Tetragonal CsNa2Ni2F7 from first principles

The starting structure is that of RbK2Mn2F7 (I4/mmm), with Mn replaced by Ni, Rb replaced by Cs, and K replaced by Na.

VASP relaxed the atoms and the lattice in PBE+U, with PBE PAW potentials (F, Na_pv, Ni_pv, Cs_sv), a 520 eV cutoff, Gaussian smearing of 0.05 eV, U = 6.2 eV on Ni d and 4×4×4 k-points along the computed cell's own vectors. r2SCAN was run once at that geometry, with no U, from the same starting spins. The spins are collinear and spin–orbit coupling is left out, so no moment has an orbital part. An atom's moment is the part within a sphere round it, so the atoms' moments needn't add up to the cell's. In a test, such moments on V to Ni lay typically 0.2 to 0.4 μB from measured ordered moments. In a test, a search of spin orders like the one below ended with antiparallel spins for three in four known antiferromagnets, and with parallel ones for seven in eight ferromagnets.

Computing times, on virtual CPUs of a shared Intel Xeon server
Method | k-points | Work | Runs | Total CPU time
PBE+U (VASP) | 4×4×4 | 1 cell of 24 atoms, relaxed | 8 | 5 h
r2SCAN (VASP) | 4×4×4 | 1 cell of 24 atoms, fixed geometry | 1 | 2.1 h
A total includes any relaxation, mostly from another method's geometry, and further runs for band edges, spin states, other properties or references, whose cells and meshes can differ.

A machine-learned potential finds that the relaxed structure, once disturbed, distorts and gains about 8 meV per atom or more. The PBE+U formation energy is against the pure elements, each relaxed by the same method but with no U on Ni. It includes the fitted corrections of Wang et al. (2021) that the Materials Project uses: −0.462 eV for each F and −2.541 eV for each Ni. In a test on known compounds, such values lay typically 0.05 eV per atom from measured enthalpies, and over 0.18 in one case of ten. It doesn't show whether the crystal is stable against other compounds.

Property | Method and value
Net spin moment of the 24-atom cell | PBE+U gives 0.00 μB, r2SCAN gives 0.00 μB
Formation energy | PBE+U gives −2.626 eV/atom
Volume | PBE+U gives 14.21 Å³ per atom

In PBE+U the state given has antiparallel spins that cancel, and a gap at the computed k-points. Its spins started with sizes of 3 μB on Ni. The cell was doubled to hold this order. The crystal was first relaxed from a start with parallel spins, and two other patterns of signs were then tried at that geometry. The lower lay 32 meV per atom of Ni below the first state, so it was relaxed in its turn and is the one given. The first had parallel spins, with a net moment of 8.00 μB for this cell. An order that wasn't tried may lie lower. The relaxation kept the symmetry of the atoms and their starting spins. Any distortions of under 0.02 Å were then averaged out.

The crystal is tetragonal (I4/mmm). Its 24-atom cell in extended XYZ format, in Å:
24
Lattice="4.1059 4.1059 0 -4.1059 4.1059 0 -2.0529 2.0529 10.1119" pbc="T T T"
F -2.053 8.212 7.871
F -4.106 6.159 7.871
F 0 4.106 4.134
F -2.053 6.159 5.977
F 0 0 0
F 2.053 4.106 2.241
F 0 2.053 2.241
F -2.053 4.106 7.871
F 0 6.159 7.871
F -4.106 4.106 4.134
F -2.053 2.053 5.977
F 0 4.106 0
F -2.053 4.106 2.241
F 0 6.159 2.241
Na 0 4.106 6.319
Na -2.053 6.159 3.793
Na -4.106 4.106 6.319
Na -2.053 2.053 3.793
Ni -2.053 6.159 7.93
Ni 0 4.106 2.182
Ni -2.053 2.053 7.93
Ni -4.106 4.106 2.182
Cs 2.053 2.053 0
Cs -2.053 2.053 0

Spin moments in μB, in the same order of atoms:
PBE+U: 0.00 0.00 −0.03 0.03 0.00 0.00 0.00 0.00 0.00 0.03 −0.03 0.00 0.00 0.00 0.00 0.00 0.00 0.00 1.82 −1.82 −1.82 1.82 0.00 0.00
r2SCAN: 0.00 0.00 −0.05 0.05 0.00 0.00 0.00 0.00 0.00 0.05 −0.05 0.00 0.00 0.00 0.00 0.00 0.00 0.00 1.73 −1.73 −1.73 1.73 0.00 0.00